Relaxed structures: CaZn2As2

Hydrostatic pressure was applied to CaZn2As2. The atoms and the lattice relaxed at each pressure.

CaZn2As2 (P-3m1), at 2 GPa, relaxed in PBEsol (VASP):
{"group": "P-3m1", "cell": {"a": 4.09, "c": 6.831}, "sites": [["As", "2d", "1/3", "2/3", 0.2554], ["Ca", "1a", 0, 0, 0], ["Zn", "2d", "1/3", "2/3", 0.6308]]}

CaZn2As2 (P-3m1), at 2 GPa, relaxed in r2SCAN (GPAW):
{"group": "P-3m1", "cell": {"a": 4.109, "c": 6.92}, "sites": [["As", "2d", "1/3", "2/3", 0.2589], ["Ca", "1a", 0, 0, 0], ["Zn", "2d", "1/3", "2/3", 0.6314]]}

CaZn2As2 (P-3m1), at 4 GPa, relaxed in PBEsol (VASP):
{"group": "P-3m1", "cell": {"a": 4.059, "c": 6.757}, "sites": [["As", "2d", "1/3", "2/3", 0.2538], ["Ca", "1a", 0, 0, 0], ["Zn", "2d", "1/3", "2/3", 0.6308]]}

CaZn2As2 (P-3m1), at 4 GPa, relaxed in r2SCAN (GPAW):
{"group": "P-3m1", "cell": {"a": 4.077, "c": 6.849}, "sites": [["As", "2d", "1/3", "2/3", 0.2575], ["Ca", "1a", 0, 0, 0], ["Zn", "2d", "1/3", "2/3", 0.6313]]}

CaZn2As2 (P-3m1), at 6 GPa, relaxed in PBEsol (VASP):
{"group": "P-3m1", "cell": {"a": 4.031, "c": 6.691}, "sites": [["As", "2d", "1/3", "2/3", 0.2524], ["Ca", "1a", 0, 0, 0], ["Zn", "2d", "1/3", "2/3", 0.6309]]}

CaZn2As2 (P-3m1), at 6 GPa, relaxed in r2SCAN (GPAW):
{"group": "P-3m1", "cell": {"a": 4.049, "c": 6.784}, "sites": [["As", "2d", "1/3", "2/3", 0.2563], ["Ca", "1a", 0, 0, 0], ["Zn", "2d", "1/3", "2/3", 0.6313]]}
